Relaxed structures: Hf2GeSiO8

Superlattices of Hf2GeSiO8 and Zr2GeSiO8 were built with (001) interfaces. Each has n planes of Hf and then n of Zr, and n was varied. Each stands free: its atoms and lattice relaxed, so the two kinds of layer share one in-plane lattice. The two pure crystals are given unstrained, in the same structure.

Hf2GeSiO8 (I-4), relaxed in r2SCAN (VASP):
{"group": "I-4", "cell": {"a": 4.78, "c": 10.449}, "sites": [["Ge", "2a", 0, 0, 0], ["Hf", "2b", 0, 0, 0.5], ["Hf", "2d", 0, 0.5, 0.75], ["O", "8g", 0.1656, 0.2478, 0.3284], ["O", "8g", 0.1679, 0.7225, 0.9188], ["Si", "2c", 0, 0.5, 0.25]]}

HfZrGeSiO8 (I-4), 1 + 1 superlattice, relaxed in r2SCAN (VASP):
{"group": "I-4", "cell": {"a": 4.796, "c": 10.503}, "sites": [["Ge", "2a", 0, 0, 0], ["Hf", "2c", 0, 0.5, 0.25], ["O", "8g", 0.1653, 0.2762, 0.0819], ["O", "8g", 0.1665, 0.751, 0.6724], ["Si", "2d", 0, 0.5, 0.75], ["Zr", "2b", 0, 0, 0.5]]}

HfZrGeSiO8 (I-4), 1 + 1 superlattice, relaxed in PBE (VASP):
{"group": "I-4", "cell": {"a": 4.831, "c": 10.61}, "sites": [["Ge", "2a", 0, 0, 0], ["Hf", "2c", 0, 0.5, 0.25], ["O", "8g", 0.167, 0.277, 0.0816], ["O", "8g", 0.1677, 0.7513, 0.6726], ["Si", "2d", 0, 0.5, 0.75], ["Zr", "2b", 0, 0, 0.5]]}

HfZrGeSiO8 (P2), 2 + 2 superlattice, relaxed in r2SCAN (VASP):
{"group": "P2", "cell": {"a": 4.795, "b": 10.508, "c": 4.796, "beta": 90.0}, "sites": [["Ge", "1a", 0, 0.9982, 0], ["Ge", "1d", 0.5, 0.5019, 0.5], ["Hf", "1b", 0, 0.7509, 0.5], ["Hf", "1d", 0.5, 0.9994, 0.5], ["O", "2e", 0.1632, 0.3277, 0.2498], ["O", "2e", 0.1685, 0.9185, 0.7221], ["O", "2e", 0.2233, 0.5829, 0.3341], ["O", "2e", 0.2492, 0.6734, 0.8337], ["O", "2e", 0.2514, 0.17, 0.6632], ["O", "2e", 0.2761, 0.0791, 0.1682], ["O", "2e", 0.3337, 0.8288, 0.2518], ["O", "2e", 0.3344, 0.4196, 0.7748], ["Si", "1b", 0, 0.2487, 0.5], ["Si", "1c", 0.5, 0.7513, 0], ["Zr", "1a", 0, 0.5006, 0], ["Zr", "1c", 0.5, 0.2492, 0]]}

HfZrGeSiO8 (P2), 2 + 2 superlattice, relaxed in PBE (VASP):
{"group": "P2", "cell": {"a": 4.831, "b": 10.611, "c": 4.832, "beta": 90.0}, "sites": [["Ge", "1a", 0, 0.9986, 0], ["Ge", "1d", 0.5, 0.5014, 0.5], ["Hf", "1b", 0, 0.7507, 0.5], ["Hf", "1d", 0.5, 0.9995, 0.5], ["O", "2e", 0.165, 0.3275, 0.2494], ["O", "2e", 0.1694, 0.9186, 0.7218], ["O", "2e", 0.2227, 0.5825, 0.3326], ["O", "2e", 0.2489, 0.6734, 0.8326], ["O", "2e", 0.2517, 0.1705, 0.6648], ["O", "2e", 0.2768, 0.0794, 0.1693], ["O", "2e", 0.3326, 0.4195, 0.7758], ["O", "2e", 0.3328, 0.8285, 0.2522], ["Si", "1b", 0, 0.2489, 0.5], ["Si", "1c", 0.5, 0.7511, 0], ["Zr", "1a", 0, 0.5005, 0], ["Zr", "1c", 0.5, 0.2493, 0]]}
